Relaxed structures: Pt4S3Se5

The amount of N in a sheet of Pt4S3Se5 was varied, by putting it in place of one Se atom (site 4 of 5) in cells of 36, 24 and 12 atoms. In each cell the atoms and the in-plane lattice relaxed.

A sheet of Pt4S3Se5, relaxed in r2SCAN (our DFT code):
12
Lattice="3.6358 0 0 0 12.5956 0 0 0 15.8635" pbc="T T F"
Se 0 7.333 6.503
Se 0 1.047 6.634
S 1.818 10.509 6.745
S 1.818 4.206 6.76
Pt 1.818 6.309 7.896
Pt 0 9.435 7.897
Pt 0 3.183 7.97
Pt 1.818 12.561 7.981
S 1.818 8.384 9.055
Se 1.818 2.097 9.287
Se 0 5.311 9.298
Se 0 11.495 9.33

A sheet of Pt4S3Se5, relaxed in PBEsol (our DFT code):
12
Lattice="3.632 0 0 0 12.5867 0 0 0 15.8635" pbc="T T F"
Se 0 7.328 6.52
Se 0 1.048 6.657
S 1.816 4.202 6.786
S 1.816 10.502 6.77
Pt 1.816 6.304 7.894
Pt 0 9.429 7.895
Pt 0 3.182 7.97
Pt 1.816 12.551 7.982
S 1.816 8.378 9.027
Se 1.816 2.095 9.267
Se 0 5.309 9.278
Se 0 11.485 9.31

A sheet of Pt4S3Se5, relaxed in GAM (VASP):
12
Lattice="3.6743 0 0 0 12.734 0 0 0 15.8635" pbc="T T F"
Se 0 7.407 6.477
Se 0 1.058 6.642
S 1.837 4.261 6.798
S 1.837 10.627 6.776
Pt 1.837 6.382 7.887
Pt 0 9.536 7.885
Pt 0 3.227 7.979
Pt 1.837 12.69 7.988
S 1.837 8.469 9
Se 1.837 2.119 9.281
Se 0 5.385 9.305
Se 0 11.611 9.34

N substituting for Se (site 4 of 5) in a sheet of Pt4S3Se5, 6.67% N, relaxed in r2SCAN (our DFT code):
36
Lattice="10.8286 0 0 0 12.5137 0 0 0 15.8635" pbc="T T F"
Se 3.521 7.302 6.5
Se 7.307 7.302 6.5
Se 0 1.04 6.571
Se 3.596 1.032 6.551
Se 7.232 1.032 6.551
S 5.414 4.205 6.661
S 1.744 4.254 6.73
S 9.085 4.254 6.73
S 1.771 10.354 6.745
S 5.414 10.412 6.714
S 9.058 10.354 6.745
N 0 7.289 7.225
Pt 5.414 6.282 7.832
Pt 0 3.16 7.949
Pt 3.595 3.184 7.881
Pt 7.233 3.184 7.881
Pt 3.608 9.367 7.916
Pt 7.221 9.367 7.916
Pt 1.799 12.456 7.926
Pt 5.414 12.486 7.916
Pt 9.03 12.456 7.926
Pt 1.702 6.328 7.952
Pt 9.127 6.328 7.952
Pt 0 9.26 7.976
S 5.414 8.315 9.063
Se 1.824 2.068 9.231
Se 5.414 2.108 9.189
Se 9.005 2.068 9.231
Se 3.608 5.283 9.224
Se 7.22 5.283 9.224
S 1.841 8.345 9.178
S 8.987 8.345 9.178
Se 0 11.413 9.293
Se 3.618 11.442 9.308
Se 7.211 11.442 9.308
Se 0 5.216 9.402

N substituting for Se (site 4 of 5) in a sheet of Pt4S3Se5, 6.67% N, relaxed in PBEsol (our DFT code):
36
Lattice="10.817 0 0 0 12.5024 0 0 0 15.8635" pbc="T T F"
Se 3.516 7.294 6.52
Se 7.301 7.294 6.52
Se 0 1.039 6.589
Se 3.592 1.033 6.569
Se 7.225 1.033 6.569
S 5.408 4.202 6.683
S 5.408 10.402 6.737
S 1.743 4.253 6.754
S 9.074 4.253 6.754
S 1.767 10.343 6.771
S 9.05 10.343 6.771
N 0 7.283 7.256
Pt 5.408 6.278 7.829
Pt 0 3.157 7.947
Pt 3.591 3.183 7.876
Pt 7.226 3.183 7.876
Pt 3.605 9.359 7.916
Pt 7.212 9.359 7.916
Pt 1.797 12.442 7.923
Pt 9.02 12.442 7.923
Pt 5.408 12.475 7.913
Pt 1.699 6.323 7.955
Pt 9.118 6.323 7.955
Pt 0 9.25 7.979
S 5.408 8.307 9.038
Se 1.823 2.064 9.207
Se 5.408 2.107 9.165
Se 8.994 2.064 9.207
Se 3.601 5.281 9.201
Se 7.216 5.281 9.201
S 1.844 8.34 9.159
S 8.973 8.34 9.159
Se 0 11.399 9.27
Se 3.614 11.434 9.287
Se 7.203 11.434 9.287
Se 0 5.204 9.387

N substituting for Se (site 4 of 5) in a sheet of Pt4S3Se5, 6.67% N, relaxed in GAM (VASP):
36
Lattice="10.9441 0 0 0 12.6568 0 0 0 15.8635" pbc="T T F"
Se 3.558 7.382 6.474
Se 7.386 7.382 6.474
Se 0 1.05 6.579
Se 3.635 1.042 6.557
Se 7.309 1.042 6.557
S 5.472 4.262 6.699
S 5.472 10.533 6.743
S 1.761 4.308 6.767
S 9.184 4.308 6.767
S 1.793 10.477 6.778
S 9.151 10.477 6.778
N 0 7.36 7.204
Pt 5.472 6.356 7.823
Pt 3.635 3.228 7.89
Pt 7.309 3.228 7.89
Pt 1.722 6.402 7.945
Pt 9.222 6.402 7.945
Pt 3.645 9.469 7.903
Pt 7.299 9.469 7.903
Pt 1.818 12.591 7.934
Pt 5.472 12.619 7.922
Pt 9.126 12.591 7.934
Pt 0 3.209 7.956
Pt 0 9.368 7.972
S 5.472 8.405 9.005
S 1.855 8.432 9.122
S 9.089 8.432 9.122
Se 1.841 2.093 9.222
Se 5.472 2.126 9.179
Se 9.103 2.093 9.222
Se 3.652 5.355 9.23
Se 7.292 5.355 9.23
Se 0 11.542 9.303
Se 3.656 11.561 9.315
Se 7.289 11.561 9.315
Se 0 5.297 9.411

N substituting for Se (site 4 of 5) in a sheet of Pt4S3Se5, 6.67% N, relaxed in HSE06 (our DFT code):
36
Lattice="10.7969 0 0 0 12.4737 0 0 0 15.8635" pbc="T T F"
Se 3.516 7.279 6.516
Se 7.281 7.279 6.516
Se 0 1.038 6.586
Se 3.586 1.029 6.565
Se 7.21 1.029 6.565
S 1.742 4.242 6.742
S 5.398 4.192 6.674
S 9.055 4.242 6.742
S 5.398 10.376 6.73
S 1.764 10.318 6.764
S 9.033 10.318 6.764
N 0 7.265 7.234
Pt 5.398 6.263 7.832
Pt 0 3.152 7.946
Pt 3.586 3.174 7.879
Pt 7.211 3.174 7.879
Pt 3.597 9.337 7.918
Pt 7.2 9.337 7.918
Pt 1.794 12.415 7.926
Pt 5.398 12.446 7.917
Pt 9.003 12.415 7.926
Pt 1.7 6.31 7.951
Pt 9.097 6.31 7.951
Pt 0 9.227 7.985
S 5.398 8.289 9.053
Se 1.819 2.062 9.213
Se 5.398 2.102 9.173
Se 8.978 2.062 9.213
Se 3.6 5.266 9.209
Se 7.197 5.266 9.209
S 1.837 8.317 9.165
S 8.959 8.317 9.165
Se 0 11.375 9.277
Se 3.607 11.407 9.295
Se 7.19 11.407 9.295
Se 0 5.204 9.379

N substituting for Se (site 4 of 5) in a sheet of Pt4S3Se5, 10% N, relaxed in r2SCAN (our DFT code):
24
Lattice="3.5968 12.4733 0 -7.1936 0 0 0 0 15.8635" pbc="T T F"
Se -3.597 1.027 6.509
Se 0 1.029 6.523
Se -3.597 7.291 6.525
S -5.438 4.256 6.679
S -1.755 4.256 6.679
S -1.781 10.303 6.733
S 1.781 10.303 6.733
N 0 7.274 7.195
Pt -3.597 3.188 7.846
Pt 0 3.157 7.891
Pt -1.713 6.314 7.922
Pt 1.713 6.314 7.922
Pt -1.79 12.418 7.892
Pt 1.79 12.418 7.892
Pt 0 9.226 7.964
Pt -3.597 9.333 7.954
Se -5.375 2.073 9.179
Se -1.819 2.073 9.179
Se -3.597 5.266 9.199
S -1.822 8.31 9.186
S 1.822 8.31 9.186
Se 0 5.203 9.349
Se -3.597 11.426 9.309
Se 0 11.384 9.269

N substituting for Se (site 4 of 5) in a sheet of Pt4S3Se5, 10% N, relaxed in PBEsol (our DFT code):
24
Lattice="3.5921 12.4624 0 -7.1843 0 0 0 0 15.8635" pbc="T T F"
Se -3.592 1.028 6.525
Se 0 1.029 6.539
Se -3.592 7.282 6.548
S -5.43 4.255 6.702
S -1.754 4.255 6.702
S -1.777 10.292 6.758
S 1.777 10.292 6.758
N 0 7.268 7.224
Pt -3.592 3.187 7.839
Pt 0 3.155 7.887
Pt -1.71 6.31 7.923
Pt 1.71 6.31 7.923
Pt -1.788 12.406 7.887
Pt 1.788 12.406 7.887
Pt 0 9.217 7.967
Pt -3.592 9.326 7.956
Se -5.367 2.069 9.154
Se -1.818 2.069 9.154
Se -3.592 5.264 9.175
S -1.824 8.304 9.168
S 1.824 8.304 9.168
Se 0 11.372 9.246
Se 0 5.192 9.333
Se -3.592 11.419 9.289

N substituting for Se (site 4 of 5) in a sheet of Pt4S3Se5, 10% N, relaxed in GAM (VASP):
24
Lattice="3.636 12.6193 0 -7.2719 0 0 0 0 15.8635" pbc="T T F"
Se -3.636 1.035 6.516
Se 0 1.039 6.528
Se -3.636 7.374 6.5
S -5.499 4.311 6.718
S -1.773 4.311 6.718
S -1.803 10.427 6.763
S 1.803 10.427 6.763
N 0 7.353 7.179
Pt -3.636 3.233 7.856
Pt 0 3.205 7.897
Pt -1.733 6.389 7.918
Pt 1.733 6.389 7.918
Pt -3.636 9.437 7.94
Pt -1.81 12.556 7.899
Pt 1.81 12.556 7.899
Pt 0 9.335 7.956
S -1.839 8.401 9.129
S 1.839 8.401 9.129
Se -5.437 2.096 9.168
Se -1.835 2.096 9.168
Se -3.636 5.338 9.201
Se -3.636 11.546 9.317
Se 0 11.515 9.276
Se 0 5.281 9.358

N substituting for Se (site 4 of 5) in a sheet of Pt4S3Se5, 10% N, relaxed in HSE06 (our DFT code):
24
Lattice="3.5866 12.4397 0 -7.1732 0 0 0 0 15.8635" pbc="T T F"
Se -3.587 1.022 6.524
Se 0 1.027 6.538
Se -3.587 7.274 6.543
S -5.422 4.245 6.693
S -1.752 4.245 6.693
S -1.777 10.273 6.753
S 1.777 10.273 6.753
N 0 7.256 7.211
Pt -3.587 3.178 7.842
Pt 0 3.15 7.888
Pt -1.709 6.298 7.923
Pt 1.709 6.298 7.923
Pt -1.786 12.385 7.892
Pt 1.786 12.385 7.892
Pt 0 9.201 7.97
Pt -3.587 9.308 7.959
Se -5.359 2.068 9.161
Se -1.814 2.068 9.161
Se -3.587 5.253 9.175
S -1.816 8.285 9.173
S 1.816 8.285 9.173
Se 0 5.189 9.329
Se -3.587 11.398 9.298
Se 0 11.352 9.252

N substituting for Se (site 4 of 5) in a sheet of Pt4S3Se5, 20% N, relaxed in r2SCAN (our DFT code):
12
Lattice="3.576 0 0 0 12.2407 0 0 0 15.8635" pbc="T T F"
Se 0 0.988 6.376
S 1.788 4.297 6.554
S 1.788 9.957 6.773
N 0 7.153 7.222
Pt 0 3.157 7.718
Pt 1.788 12.159 7.791
Pt 1.788 6.268 7.939
Pt 0 9.016 8.092
Se 1.788 2.058 9.026
Se 0 5.124 9.232
Se 0 11.245 9.249
S 1.788 8.142 9.385

N substituting for Se (site 4 of 5) in a sheet of Pt4S3Se5, 20% N, relaxed in PBEsol (our DFT code):
12
Lattice="3.5687 0 0 0 12.221 0 0 0 15.8635" pbc="T T F"
Se 0 0.987 6.392
S 1.784 4.29 6.569
S 1.784 9.942 6.802
N 0 7.14 7.24
Pt 0 3.154 7.709
Pt 1.784 12.137 7.787
Pt 1.784 6.259 7.935
Pt 0 9 8.1
Se 1.784 2.056 9.004
Se 0 5.115 9.212
Se 0 11.229 9.233
S 1.784 8.126 9.374

N substituting for Se (site 4 of 5) in a sheet of Pt4S3Se5, 20% N, relaxed in GAM (VASP):
12
Lattice="3.6221 0 0 0 12.379 0 0 0 15.8635" pbc="T T F"
Se 0 0.991 6.376
S 1.811 4.351 6.589
S 1.811 10.073 6.799
N 0 7.234 7.223
Pt 0 3.201 7.721
Pt 1.811 12.287 7.796
Pt 1.811 6.337 7.946
Pt 0 9.114 8.083
Se 1.811 2.081 9.005
Se 0 5.195 9.231
S 1.811 8.233 9.335
Se 0 11.366 9.253
